Crystal record: Ca4CoCuAg2N2 (I4/mmm)

This crystal was modelled from Sr2CoAgN (P4/mmm) by replacing 50% of the Co by Cu in an ordered pattern, then replacing Sr by Ca.

The DFT code relaxed the cell in r2SCAN, with the DFT code's soft PAW datasets, plane waves to 500 eV, Gaussian smearing of 0.1 eV. A copy was also relaxed with the hybrid HSE06 and PBEsol.

Computing times, on virtual CPUs of a shared AMD EPYC server
Method | k-points | One run
r2SCAN | 6×6×6 | 96 s on 1 CPU
PBEsol | 6×6×6 | 76 s on 1 CPU
r2SCAN+rVV10 | 6×6×6 | 87 s on 1 CPU
HSE06 | 6×6×6 | 95 s on 12 CPUs
One run is the wall time to compute the 10-atom cell from scratch, at fixed geometry with those k-points, plus any analysis of its bands, orbitals and charges, which differs between methods.

r2SCAN tends to overstate a metal's moments. HSE06 tends to make a metal's bands too wide and its moments too large, so a GGA is often nearer to measurement. Bulk Ca4CoCuAg2N2 was computed with parallel spins. At its relaxed geometry under PBEsol, the lower of two antiparallel starts ends within 15 meV per magnetic atom, so the true order is left open. That test may not hold for r2SCAN, which finds much larger moments.

The crystal is tetragonal (I4/mmm). Its primitive cell in JSON:
{"lattice_angstrom": [[5.02, 0.0, 3.6685], [0.0, 5.02, 3.6685], [-5.02, 0.0, 3.6685]], "species": ["N", "N", "Cu", "Co", "Ca", "Ca", "Ca", "Ca", "Ag", "Ag"], "fractional": [[0.2556, 0.0, 0.2556], [0.7444, 0.0, 0.7444], [0.0, 0.0, 0.0], [0.5, 0.0, 0.5], [0.0, 0.5, 0.0], [0.5, 0.5, 0.5], [0.5, 0.0, 0.0], [0.0, 0.0, 0.5], [0.0, 0.5, 0.5], [0.5, 0.5, 0.0]]}

Property | r2SCAN | HSE06 | PBEsol
Formation energy (eV/atom) | −0.480 | −0.411 | −0.463
Spin moment per atom (μB) | 0.15 | 0.16 | 0.11
Volume per atom (Å³) | 18.49 | 18.97 | 17.91
Bulk modulus (GPa) | n/a | n/a | 73

It has no band gap in r2SCAN. It has none in HSE06 either. PBEsol+DMFT in the program w2dynamics has no result, as it moved more charge than its fixed density allows.

At 0 K, r2SCAN finds no imaginary vibration at the zone centre.